Relaxed structures: HfPtSi

In HfPtSi, one Si atom in 8 was replaced by Sn, Sb or Bi. All runs used one cell of 24 atoms, in which the atoms and the lattice relaxed.

Sn substituting for Si in HfPtSi (Pnma), 1 in 8, relaxed in r2SCAN:
24
Lattice="-6.616 3.9301 -0.0121 6.616 3.9301 0.0121 -0.0141 -3.9301 -7.5848" pbc="T T T"
Pt -2.42 0.983 -7.253
Pt 4.244 0.983 -7.088
Si -4.862 0.983 -6.667
Si 1.671 0.983 -6.66
Hf -0.148 -1.049 -6.262
Hf -0.148 3.014 -6.262
Hf 3.086 2.868 -5.157
Hf -3.53 3.027 -5.169
Sn -1.61 0.983 -4.747
Si 5.03 0.983 -4.714
Pt 1.043 0.983 -4.253
Pt 0.969 4.913 -4.3
Pt -0.933 -1.078 -3.214
Pt -0.933 3.043 -3.214
Si -5.037 2.935 -2.874
Si 1.579 2.96 -2.861
Hf 3.467 0.983 -2.451
Hf -3.19 0.983 -2.379
Hf 0.17 0.983 -1.337
Hf 0.166 4.913 -1.329
Si -1.719 2.934 -0.909
Si 4.897 2.961 -0.897
Pt -4.288 2.931 -0.517
Pt 2.328 2.965 -0.504

Sn substituting for Si in HfPtSi (Pnma), 1 in 8, relaxed in PBEsol:
24
Lattice="-6.5726 3.9103 -0.0143 6.5726 3.9103 0.0143 -0.0165 -3.9103 -7.5612" pbc="T T T"
Pt -2.405 0.978 -7.234
Pt 4.209 0.978 -7.073
Si -4.835 0.978 -6.642
Si 1.655 0.978 -6.633
Hf -0.157 -1.041 -6.243
Hf -0.157 2.996 -6.243
Hf -3.512 3.012 -5.153
Hf 3.06 2.853 -5.139
Sn -1.608 0.978 -4.738
Si 4.996 0.978 -4.704
Pt 0.963 4.888 -4.277
Pt 1.03 0.978 -4.231
Pt -0.925 -1.071 -3.215
Pt -0.925 3.026 -3.215
Si -5.002 2.92 -2.86
Si 1.571 2.945 -2.846
Hf -3.162 0.978 -2.374
Hf 3.448 0.978 -2.443
Hf 0.176 0.978 -1.332
Hf 0.17 4.888 -1.326
Si -1.708 2.918 -0.914
Si 4.865 2.947 -0.9
Pt -4.259 2.916 -0.506
Pt 2.314 2.949 -0.492

Sb substituting for Si in HfPtSi (Pnma), 1 in 8, relaxed in r2SCAN:
24
Lattice="-6.615 3.9336 -0.014 6.615 3.9336 0.014 -0.0162 -3.9336 -7.5883" pbc="T T T"
Pt -2.428 0.983 -7.273
Pt 4.229 0.983 -7.094
Si -4.871 0.983 -6.672
Si 1.672 0.983 -6.664
Hf -0.155 -1.04 -6.268
Hf -0.155 3.007 -6.268
Hf 3.077 2.869 -5.16
Hf -3.538 3.031 -5.174
Sb -1.6 0.983 -4.757
Si 5.028 0.983 -4.725
Pt 0.972 4.917 -4.305
Pt 1.066 0.983 -4.244
Pt -0.942 -1.094 -3.204
Pt -0.942 3.061 -3.204
Si -5.031 2.931 -2.873
Si 1.584 2.97 -2.859
Hf 3.464 0.983 -2.455
Hf -3.181 0.983 -2.384
Hf 0.175 0.983 -1.328
Hf 0.171 4.917 -1.329
Si -1.718 2.928 -0.905
Si 4.897 2.972 -0.891
Pt -4.292 2.932 -0.517
Pt 2.323 2.969 -0.503

Sb substituting for Si in HfPtSi (Pnma), 1 in 8, relaxed in PBEsol:
24
Lattice="-6.5706 3.9141 -0.0169 6.5706 3.9141 0.0169 -0.0195 -3.9141 -7.5628" pbc="T T T"
Pt -2.414 0.979 -7.252
Pt 4.195 0.979 -7.078
Si -4.847 0.979 -6.645
Si 1.655 0.979 -6.633
Hf -0.167 -1.031 -6.247
Hf -0.167 2.988 -6.247
Hf -3.518 3.013 -5.156
Hf 3.052 2.859 -5.139
Sb -1.596 0.979 -4.747
Si 4.99 0.979 -4.715
Pt 0.959 4.893 -4.282
Pt 1.049 0.979 -4.221
Pt -0.932 -1.085 -3.208
Pt -0.932 3.042 -3.208
Si -4.996 2.916 -2.858
Si 1.575 2.955 -2.841
Hf -3.153 0.979 -2.382
Hf 3.444 0.979 -2.446
Hf 0.18 0.979 -1.324
Hf 0.175 4.893 -1.324
Si -1.705 2.914 -0.912
Si 4.866 2.957 -0.895
Pt -4.259 2.918 -0.506
Pt 2.311 2.953 -0.489

Bi substituting for Si in HfPtSi (Pnma), 1 in 8, relaxed in r2SCAN:
24
Lattice="-6.6357 3.949 -0.0189 6.6357 3.949 0.0189 -0.022 -3.949 -7.6187" pbc="T T T"
Pt -2.465 0.987 -7.371
Pt 4.23 0.987 -7.124
Si -4.876 0.987 -6.706
Si 1.659 0.987 -6.692
Hf -0.149 -1.064 -6.299
Hf -0.149 3.039 -6.299
Hf 3.071 2.857 -5.19
Hf -3.565 3.066 -5.209
Bi -1.614 0.987 -4.783
Si 5.047 0.987 -4.745
Pt 1.118 0.987 -4.252
Pt 0.988 4.936 -4.33
Pt 5.691 2.808 -3.16
Pt -0.944 3.115 -3.179
Si -5.056 2.936 -2.89
Si 1.58 2.988 -2.871
Hf 3.468 0.987 -2.471
Hf -3.209 0.987 -2.369
Hf 0.177 0.987 -1.33
Hf 0.171 4.936 -1.325
Si -1.721 2.933 -0.897
Si 4.915 2.991 -0.878
Pt -4.315 2.935 -0.526
Pt 2.32 2.989 -0.508

Bi substituting for Si in HfPtSi (Pnma), 1 in 8, relaxed in PBEsol:
24
Lattice="-6.5888 3.931 -0.0207 6.5888 3.931 0.0207 -0.024 -3.931 -7.5902" pbc="T T T"
Pt -2.446 0.983 -7.341
Pt 4.198 0.983 -7.104
Si -4.848 0.983 -6.676
Si 1.641 0.983 -6.661
Hf -0.159 -1.055 -6.274
Hf -0.159 3.021 -6.274
Hf 3.045 2.843 -5.168
Hf -3.543 3.054 -5.189
Bi -1.614 0.983 -4.769
Si 5.01 0.983 -4.731
Pt 0.981 4.914 -4.305
Pt 1.094 0.983 -4.228
Pt 5.655 2.802 -3.164
Pt -0.933 3.095 -3.184
Si -5.017 2.923 -2.874
Si 1.572 2.973 -2.853
Hf 3.447 0.983 -2.461
Hf -3.18 0.983 -2.362
Hf 0.182 0.983 -1.326
Hf 0.174 4.914 -1.322
Si -1.708 2.92 -0.904
Si 4.88 2.977 -0.883
Pt -4.281 2.923 -0.515
Pt 2.308 2.974 -0.494
